Crystal record: SnCd2Zn2Te5 (R3m)

SnCd2Zn2Te5 was modelled from MgCd2Zn2Te5 (R3m; itself made from CdTe by substitution) by replacing Mg by Sn.

How was it computed?
Structure relaxed by HSE06 in our DFT code. Also run on that structure: G0W0@r2SCAN (VASP). Relaxed separately: r2SCAN (our DFT code).

Computing times, on virtual CPUs of a shared AMD EPYC server
Method | k-points | One run
HSE06 (our DFT code) | 4×4×4 | 2.4 min on 4 CPUs
r2SCAN (our DFT code) | 7×7×7 | 1.8 min on 2 CPUs
SCAN (VASP) | 7×7×7 | not given
DD-PBE0 (our DFT code) | 4×4×4 | 2.4 min on 4 CPUs
G0W0@r2SCAN (VASP) | 3×3×3 | not given
evGW0@r2SCAN (VASP) | 2×2×2 | not given
One run is the wall time to compute the 10-atom cell from scratch, at fixed geometry with those k-points, plus any analysis of its bands, orbitals and charges, which differs between methods. One run of DD-PBE0 (our DFT code) leaves out the run for its permittivity. Semilocal runs correct the energies, forces and stresses of HSE06 (our DFT code) for a coarse k-mesh, and a single run's time leaves them out.

A machine-learned potential finds that this structure, once disturbed, distorts and gains at least 40 meV per atom. The G0W0@r2SCAN k-mesh misses a band edge, which was reached by a step of 0.23 eV along the r2SCAN bands. Spin-orbit coupling is left out of the properties listed below, though the crystal holds Te. The HSE06 k-mesh is coarse, which can put its gap about 0.05 eV off.

Where are the atoms?
The crystal is trigonal (R3m). Its primitive cell in POSCAR format:
SnCd2Zn2Te5
1.0
2.2497 3.8966 0
-2.2497 3.8966 0
0 -2.5977 19.6816
Sn Zn Cd Te
1 2 2 5
Direct
0.5992 0.5992 0.7976
0.005 0.005 0.0151
0.195 0.195 0.5851
0.799 0.799 0.3971
0.3998 0.3998 0.1994
0.959 0.959 0.8769
0.542 0.542 0.6261
0.1494 0.1494 0.4482
0.7504 0.7504 0.2512
0.3511 0.3511 0.0532

What is known of its stability?
At 0 K, HSE06 finds a vibration that is very soft or unstable.

What does the calculation predict?
Method | Band gap (eV) | Formation energy (eV/atom) | Volume per atom (Å³) | Harmonic-mean electron mass (m_e)
HSE06 | 1.20 | −0.453 | 34.51 | n/a
G0W0@r2SCAN | 1.35 | n/a | n/a | n/a
r2SCAN | 0.85 | −0.412 | 34.23 | 0.732

In HSE06 the gap is indirect. The self-consistent evGW0@r2SCAN in the program VASP gives a band gap of 1.12 eV. Local-orbital LDA in the program CP2K disagrees on the formation energy, giving −0.259 eV/atom. PBEsol in our DFT code disagrees on the formation energy, giving −0.270 eV/atom.